Relaxed structures: HfO2

The outermost plane of O on both faces of a (100) film of HfO2 was replaced by S or Se. The film has 12 atoms in its cell. They relaxed, at the in-plane lattice that an earlier step gave it.

A (100) film of HfO2, about 7 Å thick, relaxed in PBEsol (Quantum ESPRESSO):
12
Lattice="3.5522 0 0 0 5.131 0 0 0 18.3283" pbc="T T F"
O 0 4.221 6.329
O 0 1.82 6.388
Hf 1.776 3.079 6.738
Hf 0 0.465 7.859
O 1.776 4.489 8.144
O 1.776 1.824 8.312
O 0 0.741 10.016
O 0 3.208 10.185
Hf 1.776 2.101 10.469
Hf 0 4.617 11.59
O 1.776 0.745 11.941
O 1.776 3.475 11.999

A (100) film of HfO2, about 7 Å thick, with S for the outermost O, relaxed in PBEsol (Quantum ESPRESSO):
12
Lattice="3.5522 0 0 0 5.131 0 0 0 18.6304" pbc="T T F"
S 0 4.336 5.641
S 0 1.579 5.821
Hf 1.776 3.028 6.838
Hf 0 0.408 8.092
O 1.776 4.452 8.295
O 1.776 1.761 8.466
O 0 0.805 10.164
O 0 3.244 10.335
Hf 1.776 2.157 10.539
Hf 0 4.669 11.792
S 1.776 0.986 12.809
S 1.776 3.361 12.989

A (100) film of HfO2, about 7 Å thick, with Se for the outermost O, relaxed in PBEsol (Quantum ESPRESSO):
12
Lattice="3.5522 0 0 0 5.131 0 0 0 18.6304" pbc="T T F"
Se 0 4.381 5.407
Se 0 1.72 5.508
Hf 1.776 3.123 6.917
Hf 0 0.538 8.034
O 1.776 4.634 8.211
O 1.776 1.861 8.503
O 0 0.704 10.127
O 0 3.063 10.419
Hf 1.776 2.028 10.597
Hf 0 4.573 11.713
Se 1.776 0.845 13.122
Se 1.776 3.315 13.223
